Relaxed structures: InGa3N4

Films of InGa3N4 with (100) faces were cut to different thicknesses. Each has the bulk's composition, and bare surfaces. The in-plane lattice was held at the bulk's, and all atoms relaxed.

InGa3N4 (I-42m), relaxed in HSE06:
{"group": "I-42m", "cell": {"a": 4.625, "c": 9.197}, "sites": [["Ga", "2b", 0, 0, 0.5], ["Ga", "4d", 0, 0.5, 0.25], ["In", "2a", 0, 0, 0], ["N", "8i", 0.2329, 0.2329, 0.3679]]}

InGa3N4 (I-42m), relaxed in PBEsol:
{"group": "I-42m", "cell": {"a": 4.625, "c": 9.199}, "sites": [["Ga", "2b", 0, 0, 0.5], ["Ga", "4d", 0, 0.5, 0.25], ["In", "2a", 0, 0, 0], ["N", "8i", 0.2324, 0.2324, 0.3676]]}

The (100) surface of InGa3N4 (I-42m), 4.6 Å film, relaxed in HSE06:
16
Lattice="9.197 0 0 0 4.6248 0 0 0 17.4627" pbc="T T F"
N 0.497 0.545 6.78
N 8.7 4.08 6.78
In 4.599 2.312 6.999
Ga 0 2.312 7.636
Ga 1.875 0.036 7.874
Ga 7.322 4.589 7.874
N 3.349 0.871 8.593
N 5.848 3.753 8.593
N 7.948 1.441 8.87
N 1.249 3.184 8.87
Ga 2.723 2.348 9.588
Ga 6.474 2.277 9.588
Ga 4.599 0 9.826
In 0 0 10.464
N 5.095 1.767 10.682
N 4.102 2.858 10.682

The (100) surface of InGa3N4 (I-42m), 4.6 Å film, relaxed in PBEsol:
16
Lattice="9.1986 0 0 0 4.6253 0 0 0 17.4627" pbc="T T F"
N 0.491 0.529 6.769
N 8.708 4.097 6.769
In 4.599 2.313 7.065
Ga 0 2.313 7.645
Ga 1.905 0.034 7.855
Ga 7.294 4.591 7.855
N 3.36 0.888 8.599
N 5.839 3.737 8.599
N 7.959 1.424 8.863
N 1.239 3.201 8.863
Ga 2.695 2.347 9.607
Ga 6.504 2.278 9.607
Ga 4.599 0 9.818
In 0 0 10.398
N 5.09 1.784 10.694
N 4.109 2.841 10.694

The (100) surface of InGa3N4 (I-42m), 4.6 Å film, relaxed in r2SCAN:
16
Lattice="9.2007 0 0 0 4.6293 0 0 0 17.4627" pbc="T T F"
N 0.501 0.547 6.776
N 8.699 4.083 6.776
In 4.6 2.315 7.028
Ga 0 2.315 7.641
Ga 1.892 0.031 7.862
Ga 7.309 4.598 7.862
N 3.354 0.879 8.596
N 5.847 3.75 8.596
N 7.954 1.436 8.866
N 1.247 3.193 8.866
Ga 2.708 2.346 9.601
Ga 6.492 2.284 9.601
Ga 4.6 0 9.822
In 0 0 10.434
N 5.102 1.768 10.687
N 4.099 2.861 10.687

The (100) surface of InGa3N4 (I-42m), 6.9 Å film, relaxed in HSE06:
24
Lattice="9.197 0 0 0 4.6248 0 0 0 19.7754" pbc="T T F"
N 0.5 0.54 6.797
N 8.697 4.085 6.797
In 4.599 2.312 7.108
Ga 0 2.312 7.563
Ga 2.028 0.124 7.817
Ga 7.169 4.501 7.817
N 3.444 1.076 8.703
N 7.884 1.372 8.726
N 1.313 3.252 8.726
N 5.753 3.549 8.703
In 0 0 9.888
Ga 4.599 0 9.888
Ga 2.483 2.312 9.888
Ga 6.714 2.312 9.888
N 1.313 1.372 11.049
N 7.884 3.252 11.049
N 5.753 1.076 11.072
N 3.444 3.549 11.072
Ga 7.169 0.124 11.959
Ga 2.028 4.501 11.959
Ga 0 2.312 12.212
In 4.599 2.312 12.667
N 8.697 0.54 12.979
N 0.5 4.085 12.979

The (100) surface of InGa3N4 (I-42m), 6.9 Å film, relaxed in r2SCAN:
24
Lattice="9.2007 0 0 0 4.6293 0 0 0 19.7754" pbc="T T F"
N 0.502 0.542 6.797
N 8.699 4.087 6.797
In 4.6 2.315 7.116
Ga 0 2.315 7.571
Ga 2.041 0.118 7.811
Ga 7.159 4.511 7.811
N 3.449 1.078 8.708
N 7.881 1.382 8.722
N 1.32 3.248 8.722
N 5.752 3.551 8.708
In 0 0 9.888
Ga 4.6 0 9.888
Ga 2.49 2.315 9.888
Ga 6.711 2.315 9.888
N 5.752 1.078 11.067
N 1.32 1.382 11.053
N 7.881 3.248 11.053
N 3.449 3.551 11.067
Ga 7.159 0.118 11.965
Ga 2.041 4.511 11.965
Ga 0 2.315 12.205
In 4.6 2.315 12.66
N 8.699 0.542 12.979
N 0.502 4.087 12.979

The (100) surface of InGa3N4 (I-42m), 9.3 Å film, relaxed in HSE06:
32
Lattice="9.197 0 0 0 4.6248 0 0 0 22.0882" pbc="T T F"
N 0.468 0.385 6.783
N 8.729 4.24 6.783
In 4.599 2.312 7.363
Ga 6.654 0.404 7.625
Ga 0 2.312 7.588
Ga 2.543 4.22 7.625
N 3.353 1.016 8.742
N 7.959 1.385 8.714
N 1.238 3.239 8.714
N 5.844 3.609 8.742
Ga 4.599 0 9.849
In 0 0 9.854
Ga 2.329 2.184 9.914
Ga 6.868 2.441 9.914
N 5.797 1.14 10.933
N 3.4 3.485 10.933
N 1.199 1.173 11.155
N 7.998 3.452 11.155
Ga 6.928 0.129 12.175
Ga 0 2.312 12.239
In 4.599 2.312 12.235
Ga 2.269 4.496 12.175
N 7.952 1.296 13.346
N 1.245 3.328 13.346
N 3.36 0.927 13.374
N 5.837 3.698 13.374
Ga 4.599 0 14.5
Ga 2.055 1.908 14.463
Ga 7.142 2.717 14.463
In 0 0 14.726
N 5.066 1.927 15.305
N 4.131 2.697 15.305

The (100) surface of InGa3N4 (I-42m), 9.3 Å film, relaxed in PBEsol:
32
Lattice="9.1986 0 0 0 4.6253 0 0 0 22.0882" pbc="T T F"
N 0.473 0.386 6.797
N 8.726 4.24 6.797
In 4.599 2.313 7.362
Ga 6.662 0.392 7.613
Ga 0 2.313 7.591
Ga 2.537 4.233 7.613
N 3.354 1.02 8.741
N 7.955 1.385 8.715
N 1.244 3.241 8.715
N 5.845 3.605 8.741
Ga 4.599 0 9.845
In 0 0 9.853
Ga 2.331 2.185 9.915
Ga 6.867 2.44 9.915
N 5.799 1.135 10.929
N 3.4 3.49 10.929
N 1.2 1.178 11.159
N 7.999 3.448 11.159
Ga 6.93 0.127 12.173
Ga 0 2.313 12.243
In 4.599 2.313 12.235
Ga 2.268 4.498 12.173
N 7.953 1.292 13.347
N 1.245 3.333 13.347
N 3.356 0.928 13.373
N 5.843 3.697 13.373
Ga 4.599 0 14.498
Ga 2.063 1.921 14.475
Ga 7.136 2.704 14.475
In 0 0 14.726
N 5.072 1.927 15.291
N 4.127 2.698 15.291

The (100) surface of InGa3N4 (I-42m), 9.3 Å film, relaxed in r2SCAN:
32
Lattice="9.2007 0 0 0 4.6293 0 0 0 22.0882" pbc="T T F"
N 0.47 0.386 6.784
N 8.73 4.243 6.784
In 4.6 2.315 7.349
Ga 6.661 0.4 7.615
Ga 0 2.315 7.587
Ga 2.54 4.23 7.615
N 3.355 1.016 8.742
N 7.956 1.392 8.712
N 1.245 3.237 8.712
N 5.846 3.614 8.742
Ga 4.6 0 9.847
In 0 0 9.85
Ga 2.332 2.184 9.913
Ga 6.868 2.445 9.913
N 5.802 1.138 10.929
N 3.399 3.491 10.929
N 1.201 1.177 11.159
N 7.999 3.453 11.159
Ga 6.933 0.131 12.175
Ga 0 2.315 12.241
In 4.6 2.315 12.238
Ga 2.268 4.499 12.175
N 7.955 1.299 13.347
N 1.246 3.33 13.347
N 3.355 0.922 13.376
N 5.845 3.707 13.376
Ga 4.6 0 14.501
Ga 2.06 1.915 14.473
Ga 7.14 2.714 14.473
In 0 0 14.739
N 5.071 1.929 15.304
N 4.13 2.701 15.304

The (100) surface of InGa3N4 (I-42m), 11.6 Å film, relaxed in HSE06:
40
Lattice="9.197 0 0 0 4.6248 0 0 0 24.4009" pbc="T T F"
N 0.466 0.387 6.778
N 8.731 4.238 6.778
In 4.599 2.312 7.354
Ga 6.659 0.385 7.619
Ga 0 2.312 7.592
Ga 2.538 4.24 7.619
N 3.357 1.037 8.741
N 7.962 1.368 8.711
N 1.235 3.257 8.711
N 5.84 3.587 8.741
Ga 4.599 0 9.838
In 0 0 9.872
Ga 2.339 2.226 9.91
Ga 6.859 2.399 9.91
N 5.803 1.087 10.948
N 3.394 3.538 10.948
N 1.213 1.209 11.137
N 7.984 3.416 11.137
Ga 2.317 0 12.2
Ga 6.88 0 12.2
Ga 0 2.312 12.2
In 4.599 2.312 12.2
N 7.984 1.209 13.264
N 1.213 3.416 13.264
N 3.394 1.087 13.453
N 5.803 3.538 13.453
In 0 0 14.529
Ga 6.859 2.226 14.491
Ga 2.339 2.399 14.491
Ga 4.599 0 14.562
N 5.84 1.037 15.66
N 1.235 1.368 15.69
N 7.962 3.257 15.69
N 3.357 3.587 15.66
Ga 2.538 0.385 16.782
Ga 0 2.312 16.809
Ga 6.659 4.24 16.782
In 4.599 2.312 17.047
N 8.731 0.387 17.623
N 0.466 4.238 17.623

The (100) surface of InGa3N4 (I-42m), 11.6 Å film, relaxed in PBEsol:
40
Lattice="9.1986 0 0 0 4.6253 0 0 0 24.4009" pbc="T T F"
N 0.471 0.387 6.792
N 8.728 4.238 6.792
In 4.599 2.313 7.352
Ga 6.667 0.371 7.607
Ga 0 2.313 7.594
Ga 2.532 4.254 7.607
N 3.358 1.042 8.74
N 7.959 1.367 8.712
N 1.24 3.258 8.712
N 5.841 3.583 8.74
Ga 4.599 0 9.833
In 0 0 9.872
Ga 2.342 2.228 9.912
Ga 6.857 2.398 9.912
N 5.804 1.082 10.945
N 3.394 3.543 10.945
N 1.217 1.212 11.14
N 7.982 3.414 11.14
Ga 2.32 0 12.2
Ga 6.879 0 12.2
Ga 0 2.313 12.2
In 4.599 2.313 12.2
N 7.982 1.212 13.261
N 1.217 3.414 13.261
N 3.394 1.082 13.456
N 5.804 3.543 13.456
In 0 0 14.529
Ga 6.857 2.228 14.489
Ga 2.342 2.398 14.489
Ga 4.599 0 14.568
N 5.841 1.042 15.661
N 1.24 1.367 15.689
N 7.959 3.258 15.689
N 3.358 3.583 15.661
Ga 2.532 0.371 16.794
Ga 0 2.313 16.807
Ga 6.667 4.254 16.794
In 4.599 2.313 17.049
N 8.728 0.387 17.609
N 0.471 4.238 17.609

The (100) surface of InGa3N4 (I-42m), 11.6 Å film, relaxed in r2SCAN:
40
Lattice="9.2007 0 0 0 4.6293 0 0 0 24.4009" pbc="T T F"
N 0.469 0.388 6.777
N 8.732 4.241 6.777
In 4.6 2.315 7.339
Ga 6.666 0.379 7.607
Ga 0 2.315 7.589
Ga 2.535 4.25 7.607
N 3.358 1.038 8.739
N 7.96 1.374 8.707
N 1.241 3.255 8.707
N 5.843 3.591 8.739
Ga 4.6 0 9.834
In 0 0 9.869
Ga 2.342 2.227 9.909
Ga 6.859 2.402 9.909
N 5.807 1.084 10.943
N 3.393 3.546 10.943
N 1.217 1.213 11.139
N 7.983 3.416 11.139
Ga 2.318 0 12.2
Ga 6.882 0 12.2
Ga 0 2.315 12.2
In 4.6 2.315 12.2
N 7.983 1.213 13.262
N 1.217 3.416 13.262
N 3.393 1.084 13.458
N 5.807 3.546 13.458
In 0 0 14.532
Ga 6.859 2.227 14.492
Ga 2.342 2.402 14.492
Ga 4.6 0 14.567
N 5.843 1.038 15.662
N 1.241 1.374 15.693
N 7.96 3.255 15.693
N 3.358 3.591 15.662
Ga 2.535 0.379 16.793
Ga 0 2.315 16.811
Ga 6.666 4.25 16.793
In 4.6 2.315 17.062
N 8.732 0.388 17.624
N 0.469 4.241 17.624
